Trigonal LaCrSeO6 from first principles

The starting structure is that of PrCrTeO6 (P-31c), with Te replaced by Se, and Pr replaced by La.

Method
VASP relaxed the atoms and the lattice in PBE+U, with PBE PAW potentials (O, Cr_pv, Se, La), a 520 eV cutoff, Gaussian smearing of 0.05 eV, U = 3.7 eV on Cr d and 5×5×2 k-points along the computed cell's own vectors. r2SCAN was run once at that geometry, with no U, from the same starting spins. Its potential for Cr has the 3p shell in the core. The spins are collinear and spin–orbit coupling is left out, so no moment has an orbital part. An atom's moment is the part within a sphere round it, so the atoms' moments needn't add up to the cell's. In a test, such moments on V to Ni lay typically 0.2 to 0.4 μB from measured ordered moments. In a test, a search of spin orders like the one below ended with antiparallel spins for three in four known antiferromagnets, and with parallel ones for seven in eight ferromagnets.

Computing times, on virtual CPUs of a shared Intel Xeon server
Method | k-points | Work | Runs | Total CPU time
PBE+U (VASP) | 5×5×2 | 1 cell of 18 atoms, relaxed | 3 | 20 min
r2SCAN (VASP) | 5×5×2 | 1 cell of 18 atoms, fixed geometry | 1 | 18 min
A total includes any relaxation, mostly from another method's geometry, and further runs for band edges, spin states, other properties or references, whose cells and meshes can differ.

The PBE+U formation energy is against the pure elements, each relaxed by the same method but with no U on Cr. It includes the fitted corrections of Wang et al. (2021) that the Materials Project uses: −0.687 eV for each O and −1.999 eV for each Cr. In a test on known compounds, such values lay typically 0.05 eV per atom from measured enthalpies, and over 0.18 in one case of ten. It doesn't show whether the crystal is stable against other compounds.

Results
Net spin moment of the 18-atom cell: PBE+U gives 6.00 μB, r2SCAN gives 6.00 μB
Formation energy: PBE+U gives −2.329 eV/atom
Volume: PBE+U gives 12.92 Å³ per atom

In PBE+U the state given has parallel spins, and a gap at the computed k-points. Its spins started with sizes of 4 μB on Cr. The crystal was first relaxed from a start with parallel spins, and one other pattern of signs was then tried at that geometry. The first state is the one given. The other had antiparallel spins that cancel, and lay within 1 meV per atom of Cr of it, above or below. So small a difference leaves the true order open. The relaxation kept the symmetry of the atoms and their starting spins. Any distortions of under 0.02 Å were then averaged out.

Structure
The crystal is trigonal (P-31c). Its 18-atom cell in JSON:
{"lattice_angstrom": [[5.0919, 0.0, 0.0], [-2.546, 4.4097, 0.0], [0.0, 0.0, 10.3603]], "species": ["O", "O", "O", "O", "O", "O", "O", "O", "O", "O", "O", "O", "Cr", "Cr", "Se", "Se", "La", "La"], "fractional": [[0.6392, 0.6142, 0.3516], [0.975, 0.3608, 0.3516], [0.3858, 0.025, 0.3516], [0.3608, 0.3858, 0.6484], [0.025, 0.6392, 0.6484], [0.6142, 0.975, 0.6484], [0.3858, 0.3608, 0.1484], [0.975, 0.6142, 0.1484], [0.6392, 0.025, 0.1484], [0.6142, 0.6392, 0.8516], [0.025, 0.3858, 0.8516], [0.3608, 0.975, 0.8516], [0.3333, 0.6667, 0.25], [0.6667, 0.3333, 0.75], [0.3333, 0.6667, 0.75], [0.6667, 0.3333, 0.25], [0.0, 0.0, 0.5], [0.0, 0.0, 0.0]]}

Spin moments in μB, in the same order of atoms:
PBE+U: −0.01 −0.01 −0.01 −0.01 −0.01 −0.01 −0.01 −0.01 −0.01 −0.01 −0.01 −0.01 2.89 2.89 0.03 0.03 0.01 0.01
r2SCAN: 0.01 0.01 0.01 0.01 0.01 0.01 0.01 0.01 0.01 0.01 0.01 0.01 2.80 2.80 0.04 0.04 0.01 0.01